Relaxed structures: Be2CdZn3Te6

Shear strain was applied to Be2CdZn3Te6 between [1-100] and [11-20]. The strain is the decrease of the right angle between them, in hundredths of a radian. Indices refer to the conventional cell of the ordered crystal (P3m1). Only the atoms relaxed in the strained cells.

Be2CdZn3Te6 (P3m1), relaxed in optPBE-vdW (VASP):
{"group": "P3m1", "cell": {"a": 4.31, "c": 21.367}, "sites": [["Be", "1b", "1/3", "2/3", 0.4301], ["Be", "1c", "2/3", "1/3", 0.5799], ["Cd", "1a", 0, 0, 0.2563], ["Te", "1a", 0, 0, 0.1236], ["Te", "1a", 0, 0, 0.6142], ["Te", "1b", "1/3", "2/3", 0.3156], ["Te", "1b", "1/3", "2/3", 0.7843], ["Te", "1c", "2/3", "1/3", 0.4646], ["Te", "1c", "2/3", "1/3", 0.9538], ["Zn", "1a", 0, 0, 0.7395], ["Zn", "1b", "1/3", "2/3", 0.9092], ["Zn", "1c", "2/3", "1/3", 0.0788]]}

Be2CdZn3Te6 (P3m1), relaxed in LDA (GPAW):
{"group": "P3m1", "cell": {"a": 4.172, "c": 20.613}, "sites": [["Be", "1b", "1/3", "2/3", 0.4296], ["Be", "1c", "2/3", "1/3", 0.5812], ["Cd", "1a", 0, 0, 0.2548], ["Te", "1a", 0, 0, 0.1225], ["Te", "1a", 0, 0, 0.6157], ["Te", "1b", "1/3", "2/3", 0.3135], ["Te", "1b", "1/3", "2/3", 0.785], ["Te", "1c", "2/3", "1/3", 0.4642], ["Te", "1c", "2/3", "1/3", 0.9537], ["Zn", "1a", 0, 0, 0.7411], ["Zn", "1b", "1/3", "2/3", 0.9099], ["Zn", "1c", "2/3", "1/3", 0.0787]]}

Be2CdZn3Te6 (P3m1), relaxed in HSE06 (VASP):
{"group": "P3m1", "cell": {"a": 4.263, "c": 21.125}, "sites": [["Be", "1b", "1/3", "2/3", 0.43], ["Be", "1c", "2/3", "1/3", 0.5798], ["Cd", "1a", 0, 0, 0.2564], ["Te", "1a", 0, 0, 0.1238], ["Te", "1a", 0, 0, 0.6141], ["Te", "1b", "1/3", "2/3", 0.3152], ["Te", "1b", "1/3", "2/3", 0.7843], ["Te", "1c", "2/3", "1/3", 0.4643], ["Te", "1c", "2/3", "1/3", 0.954], ["Zn", "1a", 0, 0, 0.7396], ["Zn", "1b", "1/3", "2/3", 0.9094], ["Zn", "1c", "2/3", "1/3", 0.0791]]}

Be2CdZn3Te6 (P3m1), +1.5% shear strain between [1-100] and [11-20], relaxed in r2SCAN (our DFT code):
12
Lattice="3.7063 2.1583 0 -3.6743 2.1029 0 0 0 21.0883" pbc="T T T"
Zn 1.246 2.14 1.654
Te 0 0.012 2.583
Cd 0.032 4.242 5.38
Te -1.214 2.12 6.627
Be -1.214 2.121 9.059
Te 1.246 2.141 9.798
Be 1.246 2.142 12.246
Te 0 0.004 12.985
Zn 0.032 4.254 15.623
Te -1.214 2.127 16.553
Zn -1.214 2.117 19.184
Te 1.246 2.148 20.11

Be2CdZn3Te6 (P3m1), +1.5% shear strain between [1-100] and [11-20], relaxed in PBEsol (our DFT code):
12
Lattice="3.6732 2.139 0 -3.6415 2.0841 0 0 0 20.8994" pbc="T T T"
Zn 1.235 2.118 1.645
Te 0 0.011 2.569
Cd 0.032 4.205 5.337
Te -1.203 2.103 6.574
Be -1.203 2.1 8.987
Te 1.235 2.123 9.706
Be 1.235 2.122 12.137
Te 0 0.006 12.853
Zn 0.032 4.217 15.473
Te -1.203 2.109 16.398
Zn -1.203 2.096 19.01
Te 1.235 2.128 19.932

Be2CdZn3Te6 (P3m1), +1.5% shear strain between [1-100] and [11-20], relaxed in optPBE-vdW (VASP):
12
Lattice="3.7486 2.1829 0 -3.7163 2.127 0 0 0 21.3674" pbc="T T T"
Zn 1.26 2.163 1.685
Te 0 0.011 2.641
Cd 0.032 4.286 5.475
Te -1.228 2.141 6.744
Be -1.228 2.144 9.191
Te 1.26 2.164 9.928
Be 1.261 2.167 12.391
Te 0 0.004 13.124
Zn 0.033 4.306 15.802
Te -1.228 2.154 16.758
Zn -1.228 2.144 19.428
Te 1.26 2.175 20.381

Be2CdZn3Te6 (P3m1), +1.5% shear strain between [1-100] and [11-20], relaxed in HSE06 (VASP):
12
Lattice="3.7079 2.1592 0 -3.6759 2.1038 0 0 0 21.1256" pbc="T T T"
Zn 1.247 2.139 1.672
Te 0 0.011 2.615
Cd 0.032 4.244 5.418
Te -1.215 2.121 6.659
Be -1.214 2.121 9.083
Te 1.247 2.142 9.809
Be 1.247 2.143 12.248
Te 0 0.004 12.974
Zn 0.032 4.257 15.624
Te -1.215 2.13 16.569
Zn -1.214 2.117 19.212
Te 1.247 2.149 20.153

Be2CdZn3Te6 (P3m1), +3% shear strain between [1-100] and [11-20], relaxed in r2SCAN (our DFT code):
12
Lattice="3.7223 2.186 0 -3.6584 2.0753 0 0 0 21.0883" pbc="T T T"
Zn 1.262 2.148 1.654
Te -0.001 0.024 2.583
Cd 0.065 4.222 5.38
Te -1.197 2.111 6.626
Be -1.196 2.111 9.058
Te 1.262 2.152 9.798
Be 1.263 2.154 12.246
Te -0.001 0.007 12.985
Zn 0.063 4.246 15.624
Te -1.199 2.123 16.553
Zn -1.198 2.102 19.184
Te 1.262 2.165 20.11

Be2CdZn3Te6 (P3m1), +3% shear strain between [1-100] and [11-20], relaxed in PBEsol (our DFT code):
12
Lattice="3.689 2.1664 0 -3.6257 2.0567 0 0 0 20.8994" pbc="T T T"
Zn 1.251 2.126 1.645
Te -0.001 0.023 2.569
Cd 0.064 4.186 5.337
Te -1.187 2.093 6.574
Be -1.186 2.088 8.986
Te 1.251 2.133 9.706
Be 1.252 2.133 12.137
Te -0.001 0.011 12.853
Zn 0.062 4.21 15.473
Te -1.189 2.107 16.399
Zn -1.188 2.082 19.01
Te 1.25 2.146 19.932

Be2CdZn3Te6 (P3m1), +3% shear strain between [1-100] and [11-20], relaxed in optPBE-vdW (VASP):
12
Lattice="3.7648 2.2109 0 -3.7002 2.099 0 0 0 21.3674" pbc="T T T"
Zn 1.276 2.172 1.685
Te -0.001 0.023 2.641
Cd 0.065 4.267 5.475
Te -1.211 2.131 6.743
Be -1.209 2.134 9.19
Te 1.277 2.174 9.927
Be 1.278 2.179 12.39
Te 0 0.007 13.125
Zn 0.063 4.299 15.802
Te -1.213 2.151 16.758
Zn -1.212 2.129 19.428
Te 1.276 2.193 20.381

Be2CdZn3Te6 (P3m1), +3% shear strain between [1-100] and [11-20], relaxed in HSE06 (VASP):
12
Lattice="3.7238 2.1869 0 -3.6599 2.0761 0 0 0 21.1256" pbc="T T T"
Zn 1.263 2.146 1.672
Te 0 0.022 2.616
Cd 0.064 4.225 5.417
Te -1.199 2.112 6.659
Be -1.197 2.111 9.082
Te 1.262 2.152 9.809
Be 1.263 2.155 12.247
Te -0.001 0.008 12.974
Zn 0.064 4.251 15.624
Te -1.199 2.127 16.569
Zn -1.198 2.103 19.212
Te 1.263 2.167 20.154

Be2CdZn3Te6 (P3m1), +4.5% shear strain between [1-100] and [11-20], relaxed in r2SCAN (our DFT code):
12
Lattice="3.7383 2.2136 0 -3.6424 2.0476 0 0 0 21.0883" pbc="T T T"
Zn 1.276 2.157 1.654
Te -0.002 0.037 2.583
Cd 0.099 4.203 5.38
Te -1.18 2.1 6.626
Be -1.177 2.102 9.057
Te 1.28 2.162 9.798
Be 1.281 2.166 12.246
Te -0.001 0.011 12.985
Zn 0.094 4.24 15.624
Te -1.185 2.12 16.553
Zn -1.185 2.087 19.184
Te 1.275 2.182 20.111

Be2CdZn3Te6 (P3m1), +4.5% shear strain between [1-100] and [11-20], relaxed in PBEsol (our DFT code):
12
Lattice="3.7048 2.1939 0 -3.6098 2.0293 0 0 0 20.8994" pbc="T T T"
Zn 1.267 2.135 1.645
Te -0.001 0.036 2.57
Cd 0.096 4.166 5.337
Te -1.171 2.082 6.574
Be -1.168 2.075 8.986
Te 1.267 2.143 9.705
Be 1.268 2.143 12.136
Te -0.001 0.015 12.853
Zn 0.093 4.204 15.473
Te -1.174 2.106 16.399
Zn -1.172 2.069 19.01
Te 1.266 2.165 19.933

Be2CdZn3Te6 (P3m1), +4.5% shear strain between [1-100] and [11-20], relaxed in optPBE-vdW (VASP):
12
Lattice="3.781 2.2389 0 -3.684 2.071 0 0 0 21.3674" pbc="T T T"
Zn 1.294 2.183 1.685
Te 0.001 0.038 2.642
Cd 0.097 4.247 5.475
Te -1.196 2.12 6.742
Be -1.191 2.126 9.189
Te 1.293 2.186 9.927
Be 1.295 2.193 12.39
Te -0.002 0.012 13.125
Zn 0.094 4.289 15.803
Te -1.199 2.145 16.759
Zn -1.196 2.112 19.428
Te 1.292 2.208 20.381

Be2CdZn3Te6 (P3m1), +4.5% shear strain between [1-100] and [11-20], relaxed in LDA (GPAW):
12
Lattice="3.6601 2.1673 0 -3.5662 2.0048 0 0 0 20.6155" pbc="T T T"
Zn 1.249 2.108 1.623
Te -0.002 0.035 2.527
Cd 0.097 4.119 5.252
Te -1.155 2.06 6.463
Be -1.153 2.049 8.854
Te 1.253 2.118 9.57
Be 1.254 2.115 11.981
Te -0.001 0.015 12.693
Zn 0.093 4.153 15.277
Te -1.159 2.08 16.184
Zn -1.16 2.043 18.759
Te 1.248 2.138 19.662

Be2CdZn3Te6 (P3m1), +4.5% shear strain between [1-100] and [11-20], relaxed in HSE06 (VASP):
12
Lattice="3.7398 2.2146 0 -3.6439 2.0484 0 0 0 21.1256" pbc="T T T"
Zn 1.279 2.154 1.672
Te 0 0.033 2.616
Cd 0.097 4.209 5.417
Te -1.183 2.104 6.658
Be -1.179 2.102 9.081
Te 1.278 2.163 9.809
Be 1.28 2.167 12.247
Te -0.003 0.011 12.974
Zn 0.095 4.242 15.625
Te -1.184 2.122 16.569
Zn -1.182 2.088 19.212
Te 1.278 2.183 20.154
